Relaxed structures: Cu2ZnSiS4

The amount of Ta in Cu2ZnSiS4 was varied, by putting it in place of one Cu atom in cells of 32 and 16 atoms. In each cell the atoms and the lattice relaxed.

Cu2ZnSiS4 (Pmn21), relaxed in HSE12:
{"group": "Pmn2_1", "cell": {"a": 7.345, "b": 6.486, "c": 6.15}, "sites": [["Cu", "4b", 0.2477, 0.1721, 0.0022], ["S", "2a", 0, 0.3613, 0.8759], ["S", "2a", 0, 0.6779, 0.3398], ["S", "4b", 0.2353, 0.8314, 0.8773], ["Si", "2a", 0, 0.6702, 0.9925], ["Zn", "2a", 0, 0.3496, 0.4926]]}

Ta substituting for Cu in Cu2ZnSiS4 (Pmn21), 12.5% Ta, spin-polarized, relaxed in r2SCAN:
32
Lattice="0.0349 -6.5103 6.141 -0.0289 6.4745 6.1033 -7.3532 0.0184 6.1185" pbc="T T T"
Cu -1.831 1.094 3.037
Zn -0.027 -2.29 3.135
S -1.932 -1.085 3.808
Si -0.049 -4.279 6.149
Cu -1.893 -1.121 6.08
Zn -3.559 2.336 6.106
Si -0.008 2.024 6.161
Ta -5.592 -0.846 6.296
S -1.709 -5.416 6.9
S -0.057 -2.257 6.859
S -1.783 1.029 6.89
S -0.035 4.111 6.888
S -3.71 -2.127 7.009
S -5.593 1.429 6.975
Zn 0.004 -2.316 9.227
Si -3.635 -2.202 9.226
Cu -5.469 1.022 9.198
Cu -1.864 1.065 9.168
Si -3.697 4.323 9.181
S -3.635 -4.237 9.931
S -5.4 -1.137 9.925
S -1.904 -1.118 9.946
S -3.663 2.292 9.915
S -5.473 5.373 9.994
S -0.007 2.042 10.116
S -7.332 2.055 10.123
Cu -5.514 -1.168 12.223
Cu -1.707 -1.114 12.227
Zn -3.698 2.186 12.257
S -5.611 1.014 13.015
S -3.608 -2.047 13.158
Cu -5.504 1.029 15.311

Ta substituting for Cu in Cu2ZnSiS4 (Pmn21), 12.5% Ta, spin-polarized, relaxed in PBEsol:
32
Lattice="0.0409 -6.457 6.1141 -0.0352 6.3956 6.049 -7.3207 0.0123 6.078" pbc="T T T"
Cu -1.815 1.084 3.017
Zn -0.037 -2.274 3.131
S -1.919 -1.063 3.793
Cu -1.882 -1.111 6.039
Si -0.059 -4.247 6.112
Zn -3.531 2.302 6.056
Ta -5.563 -0.832 6.274
S -0.059 -2.212 6.812
S -0.034 4.091 6.845
S -1.722 -5.377 6.878
S -3.687 -2.097 6.945
S -1.79 1.002 6.859
S -5.561 1.427 6.925
Cu -5.45 0.967 9.107
Cu -1.864 1.033 9.111
Si -3.693 4.262 9.108
Zn 0 -2.318 9.162
Si -3.613 -2.21 9.172
S -3.66 2.218 9.834
S -3.609 -4.251 9.875
S -5.386 -1.143 9.873
S -1.881 -1.115 9.894
S -5.475 5.314 9.944
S -7.286 2.004 10.028
S -0.013 1.98 10.02
Cu -5.483 -1.185 12.147
Cu -1.677 -1.121 12.146
Si -7.325 1.999 12.197
Zn -3.694 2.134 12.16
S -5.57 0.965 12.946
S -3.578 -2.029 13.051
Cu -5.481 0.989 15.218

Ta substituting for Cu in Cu2ZnSiS4 (Pmn21), 12.5% Ta, spin-polarized, relaxed in r2SCAN+D3(BJ):
32
Lattice="0.0383 -6.4787 6.1134 -0.0271 6.4341 6.0663 -7.2996 0.0149 6.0831" pbc="T T T"
Cu -1.815 1.083 3.017
Zn -0.032 -2.285 3.117
S -1.917 -1.077 3.789
Cu -1.886 -1.115 6.046
Si -0.047 -4.254 6.117
Zn -3.522 2.33 6.066
Ta -5.55 -0.824 6.278
S -0.061 -2.239 6.825
S -1.693 -5.398 6.867
S -1.771 1.019 6.853
S -5.544 1.448 6.941
S -0.031 4.076 6.85
S -3.683 -2.127 6.974
Cu -5.422 0.994 9.139
Cu -1.852 1.049 9.117
Si -3.675 4.295 9.131
Zn 0.011 -2.311 9.177
Si -3.605 -2.201 9.176
S -3.603 -4.227 9.879
S -5.364 -1.142 9.871
S -1.884 -1.117 9.895
S -3.636 2.271 9.861
S -5.438 5.34 9.947
S -7.273 2.035 10.06
S -0.002 2.018 10.056
Cu -5.474 -1.173 12.154
Cu -1.683 -1.121 12.161
Si -7.302 2.021 12.207
Zn -3.665 2.159 12.19
S -5.564 0.993 12.945
S -3.576 -2.033 13.088
Cu -5.457 1.005 15.225

Ta substituting for Cu in Cu2ZnSiS4 (Pmn21), 12.5% Ta, spin-polarized, relaxed in HSE06:
32
Lattice="0.0308 -6.5697 6.1571 -0.0237 6.5587 6.1458 -7.3711 0.0258 6.1471" pbc="T T T"
Zn -0.026 -2.321 3.133
Cu -1.835 1.112 3.054
S -1.945 -1.106 3.807
Cu -1.896 -1.117 6.107
Si -0.044 -4.313 6.178
Zn -3.571 2.374 6.151
Ta -5.618 -0.86 6.306
S -1.707 -5.45 6.902
S -0.06 -2.306 6.89
S -1.764 1.063 6.909
S -0.017 4.148 6.919
S -5.623 1.425 6.996
S -3.729 -2.131 7.058
Cu -1.862 1.095 9.217
Si -3.697 4.385 9.245
Zn 0.006 -2.331 9.273
Si -3.65 -2.203 9.258
Cu -5.48 1.059 9.265
S -5.406 -1.145 9.948
S -3.644 -4.225 9.975
S -1.924 -1.13 9.976
S -3.667 2.368 9.971
S -5.463 5.422 10.033
S -7.35 2.107 10.195
Cu -5.534 -1.156 12.278
Cu -1.736 -1.107 12.29
Si -7.373 2.101 12.343
Zn -3.706 2.27 12.328
S -5.631 1.064 13.061
S -3.629 -2.068 13.248
Cu -5.504 1.065 15.389
S -7.368 2.121 16.341
